Relaxed structures: BiNbO4

Biaxial strain was applied to BiNbO4 in the (001) plane. Positive strain is tensile. The atoms and the rest of the lattice relaxed, so that the only stress is the imposed one.

BiNbO4 (Cmc21), -1% biaxial strain in the (001) plane, relaxed in r2SCAN:
{"group": "Cmc2_1", "cell": {"a": 3.876, "b": 14.952, "c": 5.691}, "sites": [["Bi", "4a", 0, 0.191, 0.0083], ["Nb", "4a", 0, 0.4182, 0.9594], ["O", "4a", 0, 0.093, 0.4155], ["O", "4a", 0, 0.2997, 0.7301], ["O", "4a", 0, 0.3255, 0.1974], ["O", "4a", 0, 0.4785, 0.6367]]}

BiNbO4 (Cmc21), -1% biaxial strain in the (001) plane, relaxed in PBEsol:
{"group": "Cmc2_1", "cell": {"a": 3.866, "b": 14.895, "c": 5.649}, "sites": [["Bi", "4a", 0, 0.1895, 0.0081], ["Nb", "4a", 0, 0.4182, 0.9588], ["O", "4a", 0, 0.0929, 0.414], ["O", "4a", 0, 0.2992, 0.7322], ["O", "4a", 0, 0.3271, 0.2027], ["O", "4a", 0, 0.4764, 0.6317]]}

BiNbO4 (Cmc21), +1% biaxial strain in the (001) plane, relaxed in r2SCAN:
{"group": "Cmc2_1", "cell": {"a": 3.954, "b": 15.254, "c": 5.603}, "sites": [["Bi", "4a", 0, 0.1936, 0.5014], ["Nb", "4a", 0, 0.4172, 0.5419], ["O", "4a", 0, 0.0935, 0.0746], ["O", "4a", 0, 0.3018, 0.7757], ["O", "4a", 0, 0.323, 0.3032], ["O", "4a", 0, 0.4824, 0.8557]]}

BiNbO4 (Cmc21), +1% biaxial strain in the (001) plane, relaxed in PBEsol:
{"group": "Cmc2_1", "cell": {"a": 3.944, "b": 15.196, "c": 5.571}, "sites": [["Bi", "4a", 0, 0.1925, 0.0001], ["Nb", "4a", 0, 0.4172, 0.9572], ["O", "4a", 0, 0.0935, 0.4229], ["O", "4a", 0, 0.3015, 0.7259], ["O", "4a", 0, 0.3243, 0.2012], ["O", "4a", 0, 0.4809, 0.6402]]}

BiNbO4 (Cmc21), +2% biaxial strain in the (001) plane, relaxed in r2SCAN:
{"group": "Cmc2_1", "cell": {"a": 3.993, "b": 15.405, "c": 5.568}, "sites": [["Bi", "4a", 0, 0.1948, 0.9952], ["Nb", "4a", 0, 0.4167, 0.9577], ["O", "4a", 0, 0.0938, 0.4281], ["O", "4a", 0, 0.3028, 0.7215], ["O", "4a", 0, 0.322, 0.1962], ["O", "4a", 0, 0.4846, 0.6487]]}

BiNbO4 (Cmc21), +2% biaxial strain in the (001) plane, relaxed in PBEsol:
{"group": "Cmc2_1", "cell": {"a": 3.983, "b": 15.346, "c": 5.539}, "sites": [["Bi", "4a", 0, 0.1939, 0.9972], ["Nb", "4a", 0, 0.4166, 0.9566], ["O", "4a", 0, 0.0939, 0.4252], ["O", "4a", 0, 0.3026, 0.7228], ["O", "4a", 0, 0.3231, 0.2003], ["O", "4a", 0, 0.4835, 0.6452]]}

BiNbO4 (Cmc21), +2% biaxial strain in the (001) plane, other dimensions held, relaxed in r2SCAN (doubtful: two programs disagree under PBEsol):
{"group": "Cmc2_1", "cell": {"a": 3.993, "b": 15.405, "c": 5.645}, "sites": [["Bi", "4a", 0, 0.1955, 0.0028], ["Nb", "4a", 0, 0.4168, 0.9571], ["O", "4a", 0, 0.0938, 0.421], ["O", "4a", 0, 0.3029, 0.7216], ["O", "4a", 0, 0.3224, 0.1921], ["O", "4a", 0, 0.4869, 0.6526]]}

BiNbO4 (Cmc21), +2% biaxial strain in the (001) plane, other dimensions held, relaxed in PBEsol (doubtful: two programs disagree under PBEsol):
{"group": "Cmc2_1", "cell": {"a": 3.983, "b": 15.346, "c": 5.607}, "sites": [["Bi", "4a", 0, 0.1947, 0.0023], ["Nb", "4a", 0, 0.4166, 0.9561], ["O", "4a", 0, 0.094, 0.4198], ["O", "4a", 0, 0.3028, 0.7227], ["O", "4a", 0, 0.3232, 0.1968], ["O", "4a", 0, 0.4856, 0.6496]]}
